Computed properties of Rb2LaBiTeS3 (Pm)

Rb2LaBiTeS3 was built from Cs2LaBiSe4 (P2/m) by replacing Se by Te, then replacing Cs by Rb, then replacing 75% of the Te by S in an ordered pattern.

How was it computed?
r2SCAN: meta-GGA DFT (our DFT code), gave the structure
HSE06: hybrid DFT (VASP), relaxed for itself

Computing times, on virtual CPUs of a shared AMD EPYC server
Method | k-points | One run
r2SCAN (our DFT code) | 4×6×3 | 74 s on 1 CPU
HSE06 (VASP) | 2×4×2 | not given
CAM-B3LYP (our DFT code) | 2×4×2 | 2 min on 1 CPU
One run is the wall time to compute the 8-atom cell from scratch, at fixed geometry with those k-points, plus any analysis of its bands, orbitals and charges, which differs between methods. Semilocal runs correct the energies, forces and stresses of HSE06 (VASP) and CAM-B3LYP (our DFT code) for a coarse k-mesh, and a single run's time leaves them out.

Spin-orbit coupling is left out of the properties listed below, though the crystal holds Bi and Te. The formation energy's elemental references include the S8 molecule. The HSE06 k-mesh is coarse, which can put its gap about 0.05 eV off.

What does the calculation predict?
Property | Method and value
Band gap (eV) | r2SCAN gives 2.36, HSE06 gives 2.70
Formation energy (eV/atom) | r2SCAN gives −1.474, HSE06 gives −1.362
Volume per atom (Å³) | r2SCAN gives 32.58, HSE06 gives 32.54
Mean static permittivity | r2SCAN gives 25.5

In r2SCAN the gap is indirect; the valence edge is mainly Te p and S p. CAM-B3LYP typically makes a semiconductor's gap 2.5 eV too wide. The hybrid CAM-B3LYP in our DFT code disagrees on the band gap, giving 5.06 eV.

What is known of its stability?
At 0 K, r2SCAN finds no imaginary vibration at the zone centre, though the hybrid CAM-B3LYP in our DFT code finds it unstable, with imaginary vibration at the zone centre (down to 35i cm⁻¹). Its r2SCAN energy of mixing from Rb2LaBiTe4 and Rb2LaBiS4 in the P2/m structure is +13 meV/atom.

Where are the atoms?
The crystal is monoclinic (Pm). Its primitive cell in POSCAR format:
Rb2LaBiTeS3
1.0
7.5679 0 -0.0383
0 4.3502 0
-2.5767 0 7.931
S Te Rb La Bi
3 1 2 1 1
Direct
0.2305 0 0.702
0.7641 0 0.3205
0.7346 0.5 0.7034
0.2676 0.5 0.282
0.9754 0 0.98
0.5115 0.5 0.9873
0.9985 0.5 0.5214
0.5179 0 0.5035